Relaxed structures: Ge7C

Biaxial strain was applied to Ge7C in the (001) plane. Positive strain is tensile. The atoms and the rest of the lattice relaxed, so that the only stress is the imposed one.

Ge7C (C2/m), relaxed in LDA (SIESTA):
{"group": "C2/m", "cell": {"a": 12.498, "b": 7.612, "c": 9.027, "beta": 133.04}, "sites": [["C", "4i", 0.1314, 0.5, 0.3341], ["Ge", "4i", 0.0323, 0, 0.6566], ["Ge", "4i", 0.035, 0.5, 0.6648], ["Ge", "4i", 0.1726, 0, 0.3739], ["Ge", "8j", 0.1201, 0.2814, 0.1868], ["Ge", "8j", 0.1901, 0.2447, 0.8269]]}

Ge7C (C2/m), +0.75% biaxial strain in the (001) plane, relaxed in PBEsol (GPAW):
{"group": "C2/m", "cell": {"a": 12.639, "b": 7.699, "c": 9.068, "beta": 133.35}, "sites": [["C", "4i", 0.1316, 0.5, 0.3343], ["Ge", "4i", 0.0324, 0, 0.6574], ["Ge", "4i", 0.0344, 0.5, 0.6653], ["Ge", "4i", 0.1718, 0, 0.3726], ["Ge", "8j", 0.1204, 0.2823, 0.1875], ["Ge", "8j", 0.1898, 0.2448, 0.8258]]}

Ge7C (C2/m), +0.75% biaxial strain in the (001) plane, relaxed in LDA (SIESTA):
{"group": "C2/m", "cell": {"a": 12.593, "b": 7.67, "c": 9.041, "beta": 133.38}, "sites": [["C", "4i", 0.1318, 0.5, 0.3342], ["Ge", "4i", 0.0327, 0, 0.6573], ["Ge", "4i", 0.0347, 0.5, 0.6653], ["Ge", "4i", 0.1715, 0, 0.3727], ["Ge", "8j", 0.1206, 0.2816, 0.1873], ["Ge", "8j", 0.1896, 0.2448, 0.826]]}

Ge7C (C2/m), +1.5% biaxial strain in the (001) plane, relaxed in PBEsol (GPAW):
{"group": "C2/m", "cell": {"a": 12.734, "b": 7.756, "c": 9.079, "beta": 133.7}, "sites": [["C", "4i", 0.1319, 0.5, 0.3344], ["Ge", "4i", 0.0328, 0, 0.6582], ["Ge", "4i", 0.0341, 0.5, 0.6659], ["Ge", "4i", 0.1706, 0, 0.3714], ["Ge", "8j", 0.1209, 0.2826, 0.1881], ["Ge", "8j", 0.1893, 0.2449, 0.8247]]}

Ge7C (C2/m), +1.5% biaxial strain in the (001) plane, relaxed in LDA (SIESTA):
{"group": "C2/m", "cell": {"a": 12.687, "b": 7.727, "c": 9.055, "beta": 133.72}, "sites": [["C", "4i", 0.1321, 0.5, 0.3343], ["Ge", "4i", 0.0331, 0, 0.6581], ["Ge", "4i", 0.0345, 0.5, 0.6658], ["Ge", "4i", 0.1704, 0, 0.3717], ["Ge", "8j", 0.1211, 0.2819, 0.1878], ["Ge", "8j", 0.1892, 0.2449, 0.825]]}

Ge7C (C2/m), +2.25% biaxial strain in the (001) plane, relaxed in PBEsol (GPAW):
{"group": "C2/m", "cell": {"a": 12.828, "b": 7.814, "c": 9.092, "beta": 134.06}, "sites": [["C", "4i", 0.1321, 0.5, 0.3344], ["Ge", "4i", 0.0331, 0, 0.659], ["Ge", "4i", 0.0339, 0.5, 0.6664], ["Ge", "4i", 0.1696, 0, 0.3702], ["Ge", "8j", 0.1214, 0.2829, 0.1887], ["Ge", "8j", 0.1889, 0.2449, 0.8237]]}

Ge7C (C2/m), +2.25% biaxial strain in the (001) plane, relaxed in LDA (SIESTA):
{"group": "C2/m", "cell": {"a": 12.781, "b": 7.785, "c": 9.07, "beta": 134.06}, "sites": [["C", "4i", 0.1323, 0.5, 0.3344], ["Ge", "4i", 0.0333, 0, 0.6588], ["Ge", "4i", 0.0343, 0.5, 0.6663], ["Ge", "4i", 0.1695, 0, 0.3706], ["Ge", "8j", 0.1215, 0.2822, 0.1883], ["Ge", "8j", 0.1888, 0.2449, 0.8241]]}

Ge7C (C2/m), +2.25% biaxial strain in the (001) plane, other dimensions held, relaxed in PBEsol (GPAW):
{"group": "C2/m", "cell": {"a": 12.828, "b": 7.814, "c": 9.154, "beta": 133.63}, "sites": [["C", "4i", 0.1324, 0.5, 0.3346], ["Ge", "4i", 0.0332, 0, 0.6581], ["Ge", "4i", 0.0339, 0.5, 0.6657], ["Ge", "4i", 0.1706, 0, 0.3725], ["Ge", "8j", 0.1212, 0.2827, 0.1884], ["Ge", "8j", 0.1891, 0.2449, 0.825]]}

Ge7C (C2/m), +2.25% biaxial strain in the (001) plane, other dimensions held, relaxed in LDA (SIESTA):
{"group": "C2/m", "cell": {"a": 12.781, "b": 7.785, "c": 9.117, "beta": 133.65}, "sites": [["C", "4i", 0.1325, 0.5, 0.3345], ["Ge", "4i", 0.0333, 0, 0.6581], ["Ge", "4i", 0.0344, 0.5, 0.6658], ["Ge", "4i", 0.1705, 0, 0.3726], ["Ge", "8j", 0.1214, 0.2819, 0.1881], ["Ge", "8j", 0.1889, 0.2448, 0.825]]}
